Relaxed structures: Ta4Te7S

Biaxial strain was applied to Ta4Te7S in the (001) plane. Positive strain is tensile. Indices refer to the conventional cell of the ordered crystal (Pm). On the hexagonal axes of the simpler crystal in which Te and S aren't told apart, (001) is of the type {0001}. The atoms and the rest of the lattice relaxed, so that the only stress is the imposed one.

Ta4Te7S (Pm), relaxed in r2SCAN+D3(BJ) (VASP):
{"group": "Pm", "cell": {"a": 6.302, "b": 3.637, "c": 13.733, "beta": 99.08}, "sites": [["S", "1a", 0.4662, 0, 0.3816], ["Ta", "1a", 0.0031, 0, 0.0058], ["Ta", "1a", 0.1892, 0, 0.4874], ["Ta", "1b", 0.5014, 0.5, 0.0019], ["Ta", "1b", 0.6331, 0.5, 0.4876], ["Te", "1a", 0.2868, 0, 0.8681], ["Te", "1a", 0.5449, 0, 0.6329], ["Te", "1a", 0.7113, 0, 0.1373], ["Te", "1b", 0.0347, 0.5, 0.6158], ["Te", "1b", 0.2178, 0.5, 0.1397], ["Te", "1b", 0.7926, 0.5, 0.8701], ["Te", "1b", 0.9483, 0.5, 0.3601]]}

Ta4Te7S (Pm), relaxed in rev-vdW-DF2 (VASP):
{"group": "Pm", "cell": {"a": 6.289, "b": 3.63, "c": 13.643, "beta": 99.04}, "sites": [["S", "1a", 0.4647, 0, 0.3791], ["Ta", "1a", 0.0033, 0, 0.006], ["Ta", "1a", 0.1884, 0, 0.4873], ["Ta", "1b", 0.5017, 0.5, 0.0017], ["Ta", "1b", 0.6336, 0.5, 0.4875], ["Te", "1a", 0.2861, 0, 0.8652], ["Te", "1a", 0.5452, 0, 0.635], ["Te", "1a", 0.7116, 0, 0.14], ["Te", "1b", 0.0353, 0.5, 0.6181], ["Te", "1b", 0.2192, 0.5, 0.1427], ["Te", "1b", 0.7927, 0.5, 0.8675], ["Te", "1b", 0.9475, 0.5, 0.3581]]}

Ta4Te7S (Pm), +1.5% biaxial strain in the (001) plane, relaxed in r2SCAN+D3(BJ) (VASP):
{"group": "Pm", "cell": {"a": 6.394, "b": 3.693, "c": 13.621, "beta": 99.33}, "sites": [["S", "1a", 0.4664, 0, 0.3823], ["Ta", "1a", 0.0029, 0, 0.0054], ["Ta", "1a", 0.1901, 0, 0.4874], ["Ta", "1b", 0.5012, 0.5, 0.0016], ["Ta", "1b", 0.6324, 0.5, 0.4877], ["Te", "1a", 0.2868, 0, 0.8684], ["Te", "1a", 0.5457, 0, 0.6333], ["Te", "1a", 0.7111, 0, 0.1365], ["Te", "1b", 0.0349, 0.5, 0.6156], ["Te", "1b", 0.2173, 0.5, 0.1389], ["Te", "1b", 0.7926, 0.5, 0.8705], ["Te", "1b", 0.9482, 0.5, 0.3607]]}

Ta4Te7S (Pm), +1.5% biaxial strain in the (001) plane, relaxed in rev-vdW-DF2 (VASP):
{"group": "Pm", "cell": {"a": 6.383, "b": 3.684, "c": 13.498, "beta": 99.36}, "sites": [["S", "1a", 0.4646, 0, 0.3795], ["Ta", "1a", 0.0036, 0, 0.0054], ["Ta", "1a", 0.1897, 0, 0.4875], ["Ta", "1b", 0.5008, 0.5, 0.0011], ["Ta", "1b", 0.6326, 0.5, 0.4878], ["Te", "1a", 0.2855, 0, 0.8649], ["Te", "1a", 0.5464, 0, 0.6358], ["Te", "1a", 0.7119, 0, 0.1394], ["Te", "1b", 0.0359, 0.5, 0.6181], ["Te", "1b", 0.2191, 0.5, 0.1423], ["Te", "1b", 0.7923, 0.5, 0.8675], ["Te", "1b", 0.947, 0.5, 0.3589]]}

Ta4Te7S (Pm), +3% biaxial strain in the (001) plane, relaxed in r2SCAN+D3(BJ) (VASP):
{"group": "Pm", "cell": {"a": 6.489, "b": 3.748, "c": 13.499, "beta": 99.57}, "sites": [["S", "1a", 0.4661, 0, 0.3827], ["Ta", "1a", 0.003, 0, 0.005], ["Ta", "1a", 0.1908, 0, 0.4874], ["Ta", "1b", 0.5008, 0.5, 0.0014], ["Ta", "1b", 0.6317, 0.5, 0.4877], ["Te", "1a", 0.2868, 0, 0.8686], ["Te", "1a", 0.5463, 0, 0.6336], ["Te", "1a", 0.7111, 0, 0.1358], ["Te", "1b", 0.0352, 0.5, 0.6155], ["Te", "1b", 0.2169, 0.5, 0.1383], ["Te", "1b", 0.7926, 0.5, 0.8709], ["Te", "1b", 0.948, 0.5, 0.3612]]}

Ta4Te7S (Pm), +3% biaxial strain in the (001) plane, relaxed in rev-vdW-DF2 (VASP):
{"group": "Pm", "cell": {"a": 6.477, "b": 3.739, "c": 13.38, "beta": 99.62}, "sites": [["S", "1a", 0.4643, 0, 0.38], ["Ta", "1a", 0.004, 0, 0.0051], ["Ta", "1a", 0.1906, 0, 0.4874], ["Ta", "1b", 0.5002, 0.5, 0.001], ["Ta", "1b", 0.6319, 0.5, 0.4878], ["Te", "1a", 0.2854, 0, 0.8651], ["Te", "1a", 0.5472, 0, 0.6361], ["Te", "1a", 0.7121, 0, 0.1386], ["Te", "1b", 0.0362, 0.5, 0.6179], ["Te", "1b", 0.2187, 0.5, 0.1417], ["Te", "1b", 0.792, 0.5, 0.868], ["Te", "1b", 0.9468, 0.5, 0.3594]]}

Ta4Te7S (Pm), +4.5% biaxial strain in the (001) plane, relaxed in r2SCAN+D3(BJ) (VASP):
{"group": "Pm", "cell": {"a": 6.578, "b": 3.803, "c": 13.384, "beta": 99.55}, "sites": [["S", "1a", 0.4668, 0, 0.3829], ["Ta", "1a", 0.0031, 0, 0.0049], ["Ta", "1a", 0.1917, 0, 0.487], ["Ta", "1b", 0.5004, 0.5, 0.0017], ["Ta", "1b", 0.6312, 0.5, 0.4875], ["Te", "1a", 0.288, 0, 0.8693], ["Te", "1a", 0.5461, 0, 0.6336], ["Te", "1a", 0.71, 0, 0.1353], ["Te", "1b", 0.0347, 0.5, 0.6151], ["Te", "1b", 0.215, 0.5, 0.1378], ["Te", "1b", 0.7936, 0.5, 0.8716], ["Te", "1b", 0.9489, 0.5, 0.3614]]}

Ta4Te7S (Pm), +4.5% biaxial strain in the (001) plane, relaxed in rev-vdW-DF2 (VASP) (doubtful: this method may have relaxed the cell to another structure than the given one):
{"group": "Pm", "cell": {"a": 6.575, "b": 3.793, "c": 13.388, "beta": 102.99}, "sites": [["S", "1a", 0.4534, 0, 0.3813], ["Ta", "1a", 0.0613, 0, 0.0094], ["Ta", "1a", 0.1899, 0, 0.4856], ["Ta", "1b", 0.4435, 0.5, 0.9981], ["Ta", "1b", 0.6296, 0.5, 0.4879], ["Te", "1a", 0.2666, 0, 0.8505], ["Te", "1a", 0.5627, 0, 0.6377], ["Te", "1a", 0.7261, 0, 0.1164], ["Te", "1b", 0.0485, 0.5, 0.615], ["Te", "1b", 0.2392, 0.5, 0.1576], ["Te", "1b", 0.78, 0.5, 0.8918], ["Te", "1b", 0.9285, 0.5, 0.3569]]}

Ta4Te7S (Pm), +4.5% biaxial strain in the (001) plane, other dimensions held, relaxed in r2SCAN+D3(BJ) (VASP):
{"group": "Pm", "cell": {"a": 6.583, "b": 3.803, "c": 13.746, "beta": 99.48}, "sites": [["S", "1a", 0.468, 0, 0.3863], ["Ta", "1a", 0.0021, 0, 0.0047], ["Ta", "1a", 0.1911, 0, 0.4871], ["Ta", "1b", 0.5009, 0.5, 0.0018], ["Ta", "1b", 0.6322, 0.5, 0.4879], ["Te", "1a", 0.2885, 0, 0.8726], ["Te", "1a", 0.5452, 0, 0.6306], ["Te", "1a", 0.7099, 0, 0.1324], ["Te", "1b", 0.0346, 0.5, 0.6126], ["Te", "1b", 0.2142, 0.5, 0.1342], ["Te", "1b", 0.7932, 0.5, 0.8743], ["Te", "1b", 0.9494, 0.5, 0.3636]]}

Ta4Te7S (Pm), +4.5% biaxial strain in the (001) plane, other dimensions held, relaxed in rev-vdW-DF2 (VASP):
{"group": "Pm", "cell": {"a": 6.571, "b": 3.793, "c": 13.657, "beta": 99.45}, "sites": [["S", "1a", 0.4668, 0, 0.3844], ["Ta", "1a", 0.0029, 0, 0.0047], ["Ta", "1a", 0.1907, 0, 0.4872], ["Ta", "1b", 0.5005, 0.5, 0.0015], ["Ta", "1b", 0.6324, 0.5, 0.4879], ["Te", "1a", 0.2876, 0, 0.8696], ["Te", "1a", 0.5456, 0, 0.6328], ["Te", "1a", 0.7107, 0, 0.1348], ["Te", "1b", 0.0351, 0.5, 0.6146], ["Te", "1b", 0.2154, 0.5, 0.1371], ["Te", "1b", 0.7929, 0.5, 0.8717], ["Te", "1b", 0.9489, 0.5, 0.362]]}
